Relaxed structures: C10H18Br2N4S2Sn

Hydrostatic pressure was applied to C10H18Br2N4S2Sn. The atoms and the lattice relaxed at each pressure.

C10H18Br2N4S2Sn (P-1), relaxed in r2SCAN+D3(BJ):
{"group": "P-1", "cell": {"a": 6.943, "b": 7.254, "c": 8.606, "alpha": 84.15, "beta": 81.39, "gamma": 75.34}, "sites": [["Br", "2i", 0.2714, 0.6747, 0.1037], ["C", "2i", 0.1907, 0.1811, 0.0417], ["C", "2i", 0.2185, 0.7569, 0.6425], ["C", "2i", 0.2379, 0.5037, 0.5065], ["C", "2i", 0.2902, 0.136, 0.1904], ["C", "2i", 0.3054, 0.4376, 0.6464], ["H", "2i", 0.0948, 0.3253, 0.0357], ["H", "2i", 0.1227, 0.7913, 0.4198], ["H", "2i", 0.1819, 0.1507, 0.2968], ["H", "2i", 0.2255, 0.4309, 0.4073], ["H", "2i", 0.3031, 0.1657, 0.938], ["H", "2i", 0.3269, 0.5932, 0.8395], ["H", "2i", 0.3643, 0.2947, 0.6929], ["H", "2i", 0.3852, 0.9917, 0.196], ["H", "2i", 0.3861, 0.2341, 0.192], ["N", "2i", 0.1853, 0.7, 0.5065], ["N", "2i", 0.2931, 0.5949, 0.7278], ["S", "2i", 0.1795, 0.9874, 0.6896], ["Sn", "1a", 0, 0, 0]]}

C10H18Br2N4S2Sn (P-1), relaxed in r2SCAN+D3(BJ)-ATM:
{"group": "P-1", "cell": {"a": 6.986, "b": 7.286, "c": 8.62, "alpha": 84.25, "beta": 81.66, "gamma": 75.12}, "sites": [["Br", "2i", 0.2716, 0.6756, 0.1035], ["C", "2i", 0.1903, 0.1805, 0.0412], ["C", "2i", 0.2175, 0.7576, 0.6429], ["C", "2i", 0.2378, 0.5053, 0.5068], ["C", "2i", 0.2891, 0.1368, 0.1901], ["C", "2i", 0.3049, 0.4392, 0.6466], ["H", "2i", 0.0949, 0.3244, 0.0343], ["H", "2i", 0.1226, 0.7922, 0.4202], ["H", "2i", 0.1816, 0.1524, 0.2961], ["H", "2i", 0.2257, 0.4329, 0.4074], ["H", "2i", 0.302, 0.1642, 0.9379], ["H", "2i", 0.326, 0.5941, 0.8398], ["H", "2i", 0.3637, 0.2966, 0.693], ["H", "2i", 0.3837, 0.9927, 0.1966], ["H", "2i", 0.3842, 0.2344, 0.1918], ["N", "2i", 0.1849, 0.7009, 0.5068], ["N", "2i", 0.2922, 0.596, 0.7281], ["S", "2i", 0.1777, 0.9869, 0.691], ["Sn", "1a", 0, 0, 0]]}

C10H18Br2N4S2Sn (P-1), at 1.5 GPa, relaxed in r2SCAN+D3(BJ):
{"group": "P-1", "cell": {"a": 6.676, "b": 7.051, "c": 8.426, "alpha": 82.36, "beta": 78.51, "gamma": 76.14}, "sites": [["Br", "2i", 0.2652, 0.6651, 0.1063], ["C", "2i", 0.2016, 0.1802, 0.0432], ["C", "2i", 0.226, 0.7543, 0.638], ["C", "2i", 0.2385, 0.4931, 0.5086], ["C", "2i", 0.2954, 0.1282, 0.1964], ["C", "2i", 0.3098, 0.4269, 0.6497], ["H", "2i", 0.1064, 0.329, 0.0375], ["H", "2i", 0.1223, 0.7875, 0.4156], ["H", "2i", 0.1784, 0.1456, 0.3067], ["H", "2i", 0.2235, 0.4169, 0.411], ["H", "2i", 0.3248, 0.1681, 0.9366], ["H", "2i", 0.3367, 0.5876, 0.8399], ["H", "2i", 0.3713, 0.2808, 0.6981], ["H", "2i", 0.3847, 0.9774, 0.2039], ["H", "2i", 0.4033, 0.2224, 0.1964], ["N", "2i", 0.1874, 0.6945, 0.5039], ["N", "2i", 0.3014, 0.589, 0.7271], ["S", "2i", 0.1934, 0.9909, 0.6786], ["Sn", "1a", 0, 0, 0]]}

C10H18Br2N4S2Sn (P-1), at 1.5 GPa, relaxed in rVV10:
{"group": "P-1", "cell": {"a": 6.701, "b": 7.082, "c": 8.489, "alpha": 82.2, "beta": 78.14, "gamma": 76.43}, "sites": [["Br", "2i", 0.2637, 0.6579, 0.1065], ["C", "2i", 0.2072, 0.1806, 0.0442], ["C", "2i", 0.2257, 0.7545, 0.6351], ["C", "2i", 0.2378, 0.4913, 0.5078], ["C", "2i", 0.3007, 0.1232, 0.1965], ["C", "2i", 0.3093, 0.4264, 0.6487], ["H", "2i", 0.1109, 0.3288, 0.0411], ["H", "2i", 0.1193, 0.7856, 0.414], ["H", "2i", 0.1836, 0.1385, 0.3077], ["H", "2i", 0.2231, 0.4142, 0.4108], ["H", "2i", 0.3294, 0.1692, 0.9361], ["H", "2i", 0.3354, 0.5881, 0.8384], ["H", "2i", 0.3708, 0.2803, 0.6974], ["H", "2i", 0.3889, 0.9718, 0.2011], ["H", "2i", 0.4105, 0.2163, 0.1978], ["N", "2i", 0.1865, 0.693, 0.5018], ["N", "2i", 0.3012, 0.5893, 0.7251], ["S", "2i", 0.1952, 0.993, 0.6732], ["Sn", "1a", 0, 0, 0]]}

C10H18Br2N4S2Sn (P-1), at 1.5 GPa, relaxed in r2SCAN+D3(BJ)-ATM:
{"group": "P-1", "cell": {"a": 6.702, "b": 7.07, "c": 8.443, "alpha": 82.44, "beta": 78.68, "gamma": 76.0}, "sites": [["Br", "2i", 0.2651, 0.6651, 0.1064], ["C", "2i", 0.2012, 0.1796, 0.0426], ["C", "2i", 0.2258, 0.7545, 0.6383], ["C", "2i", 0.2384, 0.4941, 0.5087], ["C", "2i", 0.294, 0.1286, 0.1961], ["C", "2i", 0.3099, 0.4278, 0.6496], ["H", "2i", 0.1066, 0.3282, 0.0361], ["H", "2i", 0.1223, 0.7878, 0.416], ["H", "2i", 0.1771, 0.1474, 0.3056], ["H", "2i", 0.2234, 0.4181, 0.4112], ["H", "2i", 0.3243, 0.1657, 0.9367], ["H", "2i", 0.3368, 0.5879, 0.8396], ["H", "2i", 0.3712, 0.2819, 0.698], ["H", "2i", 0.3829, 0.9781, 0.2045], ["H", "2i", 0.4016, 0.2225, 0.1959], ["N", "2i", 0.1872, 0.6951, 0.5043], ["N", "2i", 0.3014, 0.5894, 0.7271], ["S", "2i", 0.1926, 0.9907, 0.6793], ["Sn", "1a", 0, 0, 0]]}

C10H18Br2N4S2Sn (P-1), at 3 GPa, relaxed in r2SCAN+D3(BJ):
{"group": "P-1", "cell": {"a": 6.509, "b": 6.92, "c": 8.358, "alpha": 80.31, "beta": 76.76, "gamma": 76.38}, "sites": [["Br", "2i", 0.2508, 0.6505, 0.1122], ["C", "2i", 0.2295, 0.7524, 0.6371], ["C", "2i", 0.2321, 0.1606, 0.0315], ["C", "2i", 0.2404, 0.4839, 0.5167], ["C", "2i", 0.2907, 0.1292, 0.1996], ["C", "2i", 0.3178, 0.4185, 0.6575], ["H", "2i", 0.1138, 0.7836, 0.419], ["H", "2i", 0.1624, 0.2022, 0.2911], ["H", "2i", 0.1662, 0.3173, 0.995], ["H", "2i", 0.2246, 0.4047, 0.4219], ["H", "2i", 0.3302, 0.9711, 0.2469], ["H", "2i", 0.3479, 0.5842, 0.8414], ["H", "2i", 0.3722, 0.1088, 0.9383], ["H", "2i", 0.3829, 0.2706, 0.7094], ["H", "2i", 0.4327, 0.1908, 0.1913], ["N", "2i", 0.1868, 0.6896, 0.5065], ["N", "2i", 0.3097, 0.5851, 0.7294], ["S", "2i", 0.1957, 0.9943, 0.6713], ["Sn", "1a", 0, 0, 0]]}

C10H18Br2N4S2Sn (P-1), at 3 GPa, relaxed in rVV10:
{"group": "P-1", "cell": {"a": 6.527, "b": 6.967, "c": 8.418, "alpha": 80.12, "beta": 76.64, "gamma": 76.82}, "sites": [["Br", "2i", 0.25, 0.6456, 0.113], ["C", "2i", 0.2305, 0.7549, 0.6349], ["C", "2i", 0.2349, 0.1629, 0.0337], ["C", "2i", 0.2388, 0.4862, 0.5161], ["C", "2i", 0.2938, 0.1262, 0.2016], ["C", "2i", 0.3151, 0.4212, 0.6573], ["H", "2i", 0.1137, 0.7856, 0.4168], ["H", "2i", 0.1643, 0.1931, 0.2955], ["H", "2i", 0.1647, 0.3188, 0.0006], ["H", "2i", 0.2223, 0.4068, 0.4219], ["H", "2i", 0.3372, 0.9673, 0.2445], ["H", "2i", 0.3457, 0.5865, 0.8413], ["H", "2i", 0.3743, 0.1154, 0.9386], ["H", "2i", 0.3786, 0.2733, 0.7097], ["H", "2i", 0.4344, 0.1909, 0.195], ["N", "2i", 0.1872, 0.6917, 0.5045], ["N", "2i", 0.3089, 0.5876, 0.7285], ["S", "2i", 0.1999, 0.9972, 0.6673], ["Sn", "1a", 0, 0, 0]]}

C10H18Br2N4S2Sn (P-1), at 3 GPa, relaxed in r2SCAN+D3(BJ)-ATM:
{"group": "P-1", "cell": {"a": 6.526, "b": 6.931, "c": 8.369, "alpha": 80.42, "beta": 76.9, "gamma": 76.32}, "sites": [["Br", "2i", 0.251, 0.6508, 0.112], ["C", "2i", 0.2294, 0.7524, 0.6374], ["C", "2i", 0.2316, 0.1602, 0.0314], ["C", "2i", 0.2406, 0.4841, 0.5169], ["C", "2i", 0.2899, 0.1296, 0.1994], ["C", "2i", 0.3178, 0.419, 0.6575], ["H", "2i", 0.1142, 0.7833, 0.4193], ["H", "2i", 0.1617, 0.2028, 0.2903], ["H", "2i", 0.166, 0.3167, 0.9946], ["H", "2i", 0.2247, 0.405, 0.4223], ["H", "2i", 0.3297, 0.9719, 0.2466], ["H", "2i", 0.348, 0.5847, 0.8412], ["H", "2i", 0.3713, 0.1075, 0.9387], ["H", "2i", 0.3828, 0.2714, 0.7094], ["H", "2i", 0.4312, 0.1914, 0.1914], ["N", "2i", 0.1868, 0.6895, 0.5069], ["N", "2i", 0.3098, 0.5854, 0.7295], ["S", "2i", 0.1952, 0.9939, 0.6719], ["Sn", "1a", 0, 0, 0]]}

C10H18Br2N4S2Sn (P-1), at 6 GPa, relaxed in r2SCAN+D3(BJ):
{"group": "P-1", "cell": {"a": 6.289, "b": 6.782, "c": 8.204, "alpha": 79.41, "beta": 75.29, "gamma": 77.11}, "sites": [["Br", "2i", 0.2472, 0.6459, 0.1156], ["C", "2i", 0.2323, 0.7531, 0.6349], ["C", "2i", 0.2384, 0.1627, 0.0332], ["C", "2i", 0.2401, 0.4783, 0.5183], ["C", "2i", 0.2946, 0.1268, 0.2049], ["C", "2i", 0.3196, 0.4138, 0.6608], ["H", "2i", 0.1107, 0.7822, 0.4162], ["H", "2i", 0.1605, 0.1972, 0.2998], ["H", "2i", 0.1718, 0.3224, 0.9978], ["H", "2i", 0.2243, 0.3961, 0.4238], ["H", "2i", 0.334, 0.9654, 0.2523], ["H", "2i", 0.3514, 0.5843, 0.8442], ["H", "2i", 0.3862, 0.1147, 0.9376], ["H", "2i", 0.3879, 0.2646, 0.7142], ["H", "2i", 0.4417, 0.1907, 0.1964], ["N", "2i", 0.1867, 0.6875, 0.5048], ["N", "2i", 0.3127, 0.5841, 0.7308], ["S", "2i", 0.203, 0.9994, 0.6642], ["Sn", "1a", 0, 0, 0]]}

C10H18Br2N4S2Sn (P-1), at 6 GPa, relaxed in rVV10 (doubtful: the cell's symmetry or starting geometry may have kept it from a lower structure):
{"group": "P-1", "cell": {"a": 6.296, "b": 6.859, "c": 8.273, "alpha": 80.11, "beta": 74.76, "gamma": 77.41}, "sites": [["Br", "2i", 0.2567, 0.6495, 0.1137], ["C", "2i", 0.2166, 0.1824, 0.0468], ["C", "2i", 0.233, 0.757, 0.6314], ["C", "2i", 0.237, 0.4843, 0.5127], ["C", "2i", 0.3021, 0.1206, 0.2057], ["C", "2i", 0.3077, 0.4198, 0.6575], ["H", "2i", 0.1166, 0.3342, 0.0426], ["H", "2i", 0.1223, 0.7865, 0.4079], ["H", "2i", 0.1712, 0.1355, 0.3217], ["H", "2i", 0.2216, 0.4027, 0.4174], ["H", "2i", 0.3377, 0.5877, 0.8445], ["H", "2i", 0.3577, 0.1769, 0.937], ["H", "2i", 0.3701, 0.2706, 0.7104], ["H", "2i", 0.3908, 0.9646, 0.2136], ["H", "2i", 0.4223, 0.2147, 0.2051], ["N", "2i", 0.1905, 0.6923, 0.4993], ["N", "2i", 0.3035, 0.5881, 0.7291], ["S", "2i", 0.2122, 0.0017, 0.6601], ["Sn", "1a", 0, 0, 0]]}

C10H18Br2N4S2Sn (P-1), at 6 GPa, relaxed in r2SCAN+D3(BJ)-ATM:
{"group": "P-1", "cell": {"a": 6.304, "b": 6.793, "c": 8.217, "alpha": 79.44, "beta": 75.35, "gamma": 77.11}, "sites": [["Br", "2i", 0.2472, 0.6461, 0.1155], ["C", "2i", 0.2321, 0.7531, 0.6351], ["C", "2i", 0.2381, 0.1626, 0.033], ["C", "2i", 0.2399, 0.4789, 0.5184], ["C", "2i", 0.2945, 0.1267, 0.2044], ["C", "2i", 0.3194, 0.4146, 0.6607], ["H", "2i", 0.1106, 0.7823, 0.4167], ["H", "2i", 0.1611, 0.1974, 0.299], ["H", "2i", 0.1712, 0.322, 0.998], ["H", "2i", 0.224, 0.397, 0.424], ["H", "2i", 0.3335, 0.9655, 0.2518], ["H", "2i", 0.3514, 0.5845, 0.8439], ["H", "2i", 0.3854, 0.1149, 0.9374], ["H", "2i", 0.3874, 0.2655, 0.714], ["H", "2i", 0.4417, 0.19, 0.1956], ["N", "2i", 0.1865, 0.6877, 0.5052], ["N", "2i", 0.3125, 0.5844, 0.7307], ["S", "2i", 0.2028, 0.999, 0.6645], ["Sn", "1a", 0, 0, 0]]}
